Relaxed structures: Sc2O3

Films of Sc2O3 with (10-11) faces were cut to different thicknesses. Each has the bulk's composition, and bare surfaces. The in-plane lattice was held at the bulk's, and all atoms relaxed.

The (10-11) surface of Sc2O3 (R-3c), 4.4 Å film, relaxed in PBEsol (VASP):
10
Lattice="5.3223 0 0 -2.6612 4.9616 0 0 0 16.9516" pbc="T T F"
Sc 2.793 2.845 7.094
O 1.646 1.25 7.187
O -0.604 3.174 7.195
O 1.989 4.459 7.949
Sc -0.081 4.776 8.408
Sc 0.081 1.613 8.544
O 3.333 1.93 9.003
O 1.015 0.178 9.765
O 0.604 3.215 9.756
Sc 2.53 3.544 9.857

The (10-11) surface of Sc2O3 (R-3c), 6.6 Å film, relaxed in PBEsol (VASP):
15
Lattice="5.3223 0 0 -2.6612 4.9616 0 0 0 19.1394" pbc="T T F"
O 1.757 1.415 7.342
O -0.904 3.069 7.342
O 1.757 4.723 7.342
Sc -0.085 1.403 8.079
Sc 2.576 3.056 8.079
Sc -0.085 4.71 8.079
O 3.581 1.484 9.57
O 0.92 3.138 9.57
O -1.741 4.792 9.57
Sc -0.085 1.566 11.06
Sc 2.576 3.22 11.06
Sc -0.085 4.874 11.06
O 1.757 1.553 11.797
O -0.904 3.207 11.797
O 1.757 4.861 11.797

The (10-11) surface of Sc2O3 (R-3c), 8.8 Å film, relaxed in PBEsol (VASP):
20
Lattice="5.3223 0 0 -2.6612 4.9616 0 0 0 21.3272" pbc="T T F"
O -0.914 3.756 6.585
Sc 2.682 3.061 7.093
O 1.294 1.571 7.419
Sc 2.518 0.021 7.852
O 1.854 4.444 8.213
O 3.504 2.084 8.679
Sc 0.038 1.316 9.009
O -1.102 4.787 9.596
Sc 2.65 3.384 10.077
O 0.798 2.609 10.452
O 4.524 0.246 10.875
Sc 0.011 4.433 11.25
O -1.559 3.03 11.731
Sc -0.038 1.539 12.318
O 1.818 0.771 12.648
O 0.807 3.373 13.114
Sc 2.804 2.834 13.475
O 4.028 1.284 13.908
Sc -0.021 4.756 14.234
O -1.747 4.061 14.742
